Crystal record: Ga5Sb3Se3 (Pmm2)

This crystal was built from Al5Sb3Se3 (Pmm2) by replacing Al by Ga.

Method
r2SCAN: meta-GGA DFT (VASP), gave the structure
HSE06: hybrid DFT (VASP), at the r2SCAN geometry
PBEsol: plane-wave DFT (VASP), relaxed for itself
PET-OMat-S: machine-learned potential, relaxed for itself

Computing times, on virtual CPUs of a shared AMD EPYC server
Method | k-points | One run
r2SCAN (VASP) | 6×2×4 | not given
r2SCAN (GPAW) | 6×2×4 | 3.8 min on 8 CPUs
PBEsol (VASP) | 6×2×4 | not given
MS2 (VASP) | 6×2×4 | not given
MS0 (VASP) | 6×2×4 | not given
HSE12s (VASP) | 3×1×2 | not given
HSE06 (VASP) | 3×1×2 | not given
PET-OMat-S | n/a | under 1 s on 1 CPU
One run is the wall time to compute the 11-atom cell from scratch, at fixed geometry with those k-points, plus any analysis of its bands, orbitals and charges, which differs between methods.

Spin-orbit coupling is left out of the properties listed below, though the crystal holds Sb.

Structure
The crystal is orthorhombic (Pmm2). Its primitive cell in POSCAR format:
Ga5Sb3Se3
1.0
0 0 4.1634
12.4136 0 0
0 5.9832 0
Ga Se Sb
5 3 3
Direct
0 0 0.0024
0 0.3474 0.0436
0 0.6526 0.0436
0.5 0.1795 0.5061
0.5 0.8205 0.5061
0 0.5 0.8126
0.5 0.3458 0.2878
0.5 0.6542 0.2878
0.5 0 0.266
0 0.1799 0.7696
0 0.8201 0.7696

Stability
At 0 K, PET-OMat-S finds no imaginary vibration in a supercell of 44 atoms.

Properties
Property | Method and value
Band gap (eV) | r2SCAN gives 0.42, HSE06 gives 0.86, PBEsol gives 0.03
Formation energy (eV/atom) | r2SCAN gives −0.406, PBEsol gives −0.277, PET-OMat-S gives −0.310
Volume per atom (Å³) | r2SCAN gives 28.11, PBEsol gives 27.66, PET-OMat-S gives 29.45
Bulk modulus (GPa) | PET-OMat-S gives 31
Harmonic-mean hole mass (m_e) | r2SCAN gives 0.20

In r2SCAN the gap is nearly direct; the valence edge is mainly Sb p and Ga p.